Relaxed structures: CoNi2Si6

Films of CoNi2Si6 with (10-10) faces were cut to different thicknesses. Each has the bulk's composition, and bare surfaces. Indices refer to the conventional cell of the ordered crystal (P-3m1). On the cubic axes of the simpler crystal in which Co and Ni aren't told apart, (10-10) is of the type {211}. The in-plane lattice was held at the bulk's, and all atoms relaxed.

CoNi2Si6 (P-3m1), relaxed in PBEsol (VASP):
{"group": "P-3m1", "cell": {"a": 3.765, "c": 9.329}, "sites": [["Co", "1a", 0, 0, 0], ["Ni", "2d", "1/3", "2/3", 0.3341], ["Si", "2c", 0, 0, 0.2432], ["Si", "2d", "1/3", "2/3", 0.08], ["Si", "2d", "1/3", "2/3", 0.583]]}

The (10-10) surface of CoNi2Si6 (P-3m1), 6.5 Å film, relaxed in PBEsol (VASP):
18
Lattice="3.7649 0 0 0 9.3292 0 0 0 18.4346" pbc="T T F"
Ni 0 3.117 6.544
Si 0 5.443 6.545
Si 0 0.775 6.639
Si 1.882 6.958 7.438
Si 1.882 2.249 7.501
Co 1.882 9.254 7.603
Si 0 3.896 8.635
Si 0 8.545 8.716
Ni 0 6.213 8.761
Si 1.882 0.784 9.719
Ni 1.882 3.116 9.674
Si 1.882 5.433 9.8
Co 0 0.075 10.831
Si 0 7.08 10.933
Si 0 2.371 10.996
Si 1.882 8.554 11.796
Si 1.882 3.886 11.89
Ni 1.882 6.212 11.89

The (10-10) surface of CoNi2Si6 (P-3m1), 9.8 Å film, relaxed in PBEsol (VASP):
27
Lattice="3.7649 0 0 0 9.3292 0 0 0 21.6954" pbc="T T F"
Si 0 5.381 6.507
Si 0 0.724 6.623
Ni 0 3.067 6.553
Si 1.882 6.921 7.415
Si 1.882 2.224 7.505
Co 1.882 9.228 7.584
Si 0 3.877 8.622
Ni 0 6.18 8.719
Si 0 8.517 8.674
Si 1.882 0.708 9.704
Ni 1.882 3.091 9.721
Si 1.882 5.443 9.79
Co 0 0 10.848
Si 0 2.282 10.833
Si 0 7.047 10.862
Si 1.882 3.886 11.905
Ni 1.882 6.239 11.974
Si 1.882 8.621 11.992
Si 0 0.812 13.022
Ni 0 3.15 12.977
Si 0 5.452 13.073
Co 1.882 0.101 14.112
Si 1.882 7.105 14.19
Si 1.882 2.408 14.28
Ni 0 6.262 15.142
Si 0 8.605 15.072
Si 0 3.948 15.188

The (10-10) surface of CoNi2Si6 (P-3m1), 13.0 Å film, relaxed in PBEsol (VASP):
36
Lattice="3.7649 0 0 0 9.3292 0 0 0 24.9561" pbc="T T F"
Si 0 5.425 6.512
Si 0 0.78 6.64
Ni 0 3.116 6.562
Si 1.882 6.953 7.394
Si 1.882 2.261 7.499
Co 1.882 9.263 7.588
Si 0 3.886 8.642
Si 0 8.523 8.649
Ni 0 6.193 8.728
Si 1.882 0.72 9.712
Ni 1.882 3.094 9.733
Si 1.882 5.44 9.77
Co 0 0.001 10.836
Si 0 2.275 10.816
Si 0 7.046 10.861
Si 1.882 3.882 11.903
Si 1.882 8.584 11.935
Ni 1.882 6.211 11.961
Si 0 0.745 13.021
Ni 0 3.119 12.995
Si 0 5.447 13.053
Co 1.882 -0.001 14.12
Si 1.882 2.283 14.095
Si 1.882 7.054 14.14
Si 0 3.889 15.186
Ni 0 6.235 15.224
Si 0 8.609 15.244
Ni 1.882 3.136 16.228
Si 1.882 0.806 16.307
Si 1.882 5.443 16.314
Co 0 0.066 17.368
Si 0 7.068 17.458
Si 0 2.376 17.562
Si 1.882 8.549 18.316
Si 1.882 3.905 18.445
Ni 1.882 6.214 18.394
